Computed properties of ZrFePdSi2 (I-4m2)

The starting structure is that of LaCo2Si2 (I4/mmm), with La replaced by Zr and Co replaced by equal parts of Fe and Pd in one ordered arrangement.

How was it computed?
Quantum ESPRESSO relaxed the cell in PBE, with GBRV 1.5 ultrasoft PBE pseudopotentials, cutoffs of 40 Ry for the orbitals and 320 Ry for the density, and Gaussian smearing of 0.1 eV. A copy was also relaxed with the machine-learned potential PET-OMat-S.

Computing times, on virtual CPUs of a shared server
Method | k-points | One run
PBE (Quantum ESPRESSO) | 10×10×10 | 74 s on 4 CPUs
PET-OMat-S | n/a | under 1 s on 1 CPU
One run is the wall time to compute the 5-atom cell from scratch, at fixed geometry with those k-points, plus any analysis of its bands, orbitals and charges, which differs between methods.

The density of states is a broadened average over interpolated bands, and can be 20% or more from the value at the Fermi level itself. The properties listed below are for a state with no moment on Fe.

Where are the atoms?
The crystal is tetragonal (I-4m2). Its primitive cell in extended XYZ format, in Å:
5
Lattice="0 -3.8608 0 -3.8608 0 0 1.9304 -1.9304 -4.9838" pbc="T T T"
Si 0 -3.861 -3.821
Si -1.93 -1.93 -1.163
Fe 0 -1.93 -2.492
Zr 0 0 0
Pd -1.93 -3.861 -2.492

What is known of its stability?
At 0 K, PBE in the program VASP finds no imaginary vibration at the zone centre.

What does the calculation predict?
Property | PBE | PET-OMat-S
Formation energy (eV/atom) | −0.667 | −0.677
Volume per atom (Å³) | 14.86 | 14.83
Bulk modulus (GPa) | n/a | 166
Density of states at E_F (states/eV per atom) | 0.55 | n/a
Shear modulus (GPa) | n/a | 78
Debye temperature from elasticity (K) | n/a | 455
Highest phonon at Γ (cm⁻¹) | n/a | 498

It has no band gap in PBE, and the states at the Fermi level are mainly Fe d and Zr d.